Relaxed structures: Na2TlInBr4

The Na and Tl atoms of Na2TlInBr4 were arranged in different patterns on the sites that they share. All patterns used one cell of 16 atoms with 6 of these sites, and the atoms and the lattice relaxed.

Na2TlInBr4 (P2/m), P2/m order with 46% unlike pairs, relaxed in PBEsol (VASP):
{"group": "P2/m", "cell": {"a": 7.526, "b": 4.345, "c": 7.837, "beta": 108.67}, "sites": [["Br", "2m", 0.2613, 0, 0.7801], ["Br", "2n", 0.2414, 0.5, 0.2204], ["In", "1g", 0.5, 0, 0.5], ["Na", "1a", 0, 0, 0], ["Na", "1e", 0.5, 0.5, 0], ["Tl", "1f", 0, 0.5, 0.5]]}

Na2TlInBr4 (P2/m), P2/m order with 62% unlike pairs, relaxed in PBEsol (VASP):
{"group": "P2/m", "cell": {"a": 7.734, "b": 4.466, "c": 7.734, "beta": 109.49}, "sites": [["Br", "2m", 0.2509, 0, 0.7484], ["Br", "2n", 0.2529, 0.5, 0.2521], ["In", "1g", 0.5, 0, 0.5], ["Na", "1e", 0.5, 0.5, 0], ["Na", "1f", 0, 0.5, 0.5], ["Tl", "1a", 0, 0, 0]]}
